Relaxed structures: ScNi2

In ScNi2, every Ni atom was replaced by Al, Fe, Co or Au. Each began in the structure of ScNi2, and the atoms and the lattice relaxed within its symmetry.

ScCo2 (Fd-3m), spin-polarized, relaxed in PBEsol (our DFT code):
{"group": "Fd-3m", "origin": 2, "cell": {"a": 6.775}, "sites": [["Co", "16d", 0, 0, 0.5], ["Sc", "8a", 0.125, 0.125, 0.125]]}

ScAu2 (Fd-3m), unstable to distortion according to a learned potential, relaxed in PBEsol (our DFT code):
{"group": "Fd-3m", "origin": 2, "cell": {"a": 7.684}, "sites": [["Au", "16d", 0, 0, 0.5], ["Sc", "8a", 0.125, 0.125, 0.125]]}

ScAu2 (Fd-3m), unstable to distortion according to a learned potential, relaxed in PBE (VASP):
{"group": "Fd-3m", "origin": 2, "cell": {"a": 7.8}, "sites": [["Au", "16d", 0, 0, 0.5], ["Sc", "8a", 0.125, 0.125, 0.125]]}

ScAu2 (Fd-3m), unstable to distortion according to a learned potential, relaxed in r2SCAN (our DFT code):
{"group": "Fd-3m", "origin": 2, "cell": {"a": 7.743}, "sites": [["Au", "16d", 0, 0, 0.5], ["Sc", "8a", 0.125, 0.125, 0.125]]}

ScAu2 (Fd-3m), unstable to distortion according to a learned potential, relaxed in LDA (SIESTA):
{"group": "Fd-3m", "origin": 2, "cell": {"a": 7.627}, "sites": [["Au", "16d", 0, 0, 0.5], ["Sc", "8a", 0.125, 0.125, 0.125]]}
